Tetragonal Li7O2Cl3 from first principles

This crystal was derived from Li7O2Br3 (I4/mmm) by replacing Br by Cl.

VASP relaxed the cell in PBEsol, with PBE PAW potentials (Li_sv, O, Cl), a 520 eV cutoff, Gaussian smearing of 0.02 eV. That geometry also served for the hybrid HSE06 (Quantum ESPRESSO). A copy was also relaxed with the machine-learned potential PET-OMat-S.

Computing times, on virtual CPUs of a shared AMD EPYC server
Method | k-points | One run
PBEsol (VASP) | 7×7×7 | not given
r2SCAN (VASP) | 7×7×7 | not given
DD-r2SCANH (VASP) | 4×4×4 | not given
HSE06 (Quantum ESPRESSO) | 4×4×4 | 30 min on 16 CPUs
HSE06+BSE (VASP) | 6×6×6 | not given
PET-OMat-S | n/a | under 1 s on 1 CPU
One run is the wall time to compute the 12-atom cell from scratch, at fixed geometry with those k-points, plus any analysis of its bands, orbitals and charges, which differs between methods. One run of DD-r2SCANH (VASP) leaves out the run for its permittivity. The time of a method with +BSE in its name includes its semilocal bands and screening, but not the run whose gap it borrows.

The crystal is tetragonal (I4/mmm). Its primitive cell in POSCAR format:
Li7O2Cl3
1.0
0 -3.8156 0
-3.8156 0 0
1.9078 -1.9078 -10.1617
Li O Cl
7 2 3
Direct
0 0 0
0.1879 0.8121 0.6241
0.8121 0.1879 0.3759
0.5951 0.9049 0.8097
0.4049 0.0951 0.1903
0.0951 0.4049 0.8097
0.9049 0.5951 0.1903
0.0948 0.9052 0.8104
0.9052 0.0948 0.1896
0.5 0.5 0
0.31 0.69 0.38
0.69 0.31 0.62

Band gap (eV): PBEsol gives 4.93, HSE06 gives 6.61
Formation energy (eV/atom): PBEsol gives −1.875
Volume per atom (Å³): PBEsol gives 12.33, PET-OMat-S gives 12.81
Mean static permittivity: PBEsol gives 16.3
Bulk modulus (GPa): PBEsol gives 49, PET-OMat-S gives 44
Harmonic-mean electron mass (m_e): PBEsol gives 0.547

In PBEsol the gap is indirect; the valence edge is mainly O p; the conduction edge is mainly Cl s and Li s. The hybrid DD-r2SCANH in the program VASP disagrees on the band gap, giving 8.40 eV. Excitons were added by the Bethe-Salpeter equation (HSE06+BSE, in VASP), on PBEsol bands moved rigidly to the gap of HSE06. In tests, such excitons' binding energies lay up to 35% above those of published calculations. The ions are held still. In a polar crystal their screening weakens the real binding, at times severalfold if it is well under 1 eV. The equation's k-mesh and limited bands can put its refractive index 5% off, or 10% near the absorption edge. HSE06's gap is often 1 to 3 eV too narrow in a wide-gap crystal, and about 1 eV in a thin film, which puts the excitons too low by as much, and an index up to 15% too high. In HSE06+BSE, the lowest direct exciton's binding energy is 0.80 eV, the lowest bright exciton's energy is 6.08 eV and the mean refractive index at 589 nm is 1.85. The binding energy counts from the smallest direct gap, and that exciton is dark or weak.

At 0 K, PBEsol finds it unstable, with imaginary vibration at the zone centre (down to 46i cm⁻¹), though PBEsol in the program Quantum ESPRESSO finds no imaginary vibration at the zone centre.